Relaxed structures: Hf2GeSiO8

In Hf2GeSiO8, a fraction x of the Hf atoms was replaced by Zr. Every composition used one cell of 12 atoms with 2 of these sites, and the atoms and the lattice relaxed.

Hf2GeSiO8 (Pm), relaxed in PBEsol (Quantum ESPRESSO):
{"group": "Pm", "cell": {"a": 4.53, "b": 3.033, "c": 9.197, "beta": 90.5}, "sites": [["Ge", "1b", 0.4959, 0.5, 0.2315], ["Hf", "1a", 0.0002, 0, 0.4871], ["Hf", "1b", 0.5035, 0.5, 0.7693], ["O", "1a", 0.2895, 0, 0.1391], ["O", "1a", 0.3007, 0, 0.6636], ["O", "1a", 0.6788, 0, 0.3256], ["O", "1a", 0.7319, 0, 0.8739], ["O", "1b", 0.1758, 0.5, 0.9249], ["O", "1b", 0.2164, 0.5, 0.382], ["O", "1b", 0.797, 0.5, 0.5928], ["O", "1b", 0.8115, 0.5, 0.0988], ["Si", "1a", 0.9988, 0, 0.0113]]}

HfZrGeSiO8 (Pm), relaxed in PBEsol (Quantum ESPRESSO):
{"group": "Pm", "cell": {"a": 4.536, "b": 3.04, "c": 9.222, "beta": 90.52}, "sites": [["Ge", "1b", 0.4956, 0.5, 0.2316], ["Hf", "1a", 0.9996, 0, 0.4859], ["O", "1a", 0.2892, 0, 0.1395], ["O", "1a", 0.3006, 0, 0.6627], ["O", "1a", 0.6786, 0, 0.3253], ["O", "1a", 0.7333, 0, 0.875], ["O", "1b", 0.1752, 0.5, 0.9262], ["O", "1b", 0.2169, 0.5, 0.3815], ["O", "1b", 0.7986, 0.5, 0.5912], ["O", "1b", 0.8111, 0.5, 0.0996], ["Si", "1a", 0.9986, 0, 0.0123], ["Zr", "1b", 0.5027, 0.5, 0.7694]]}
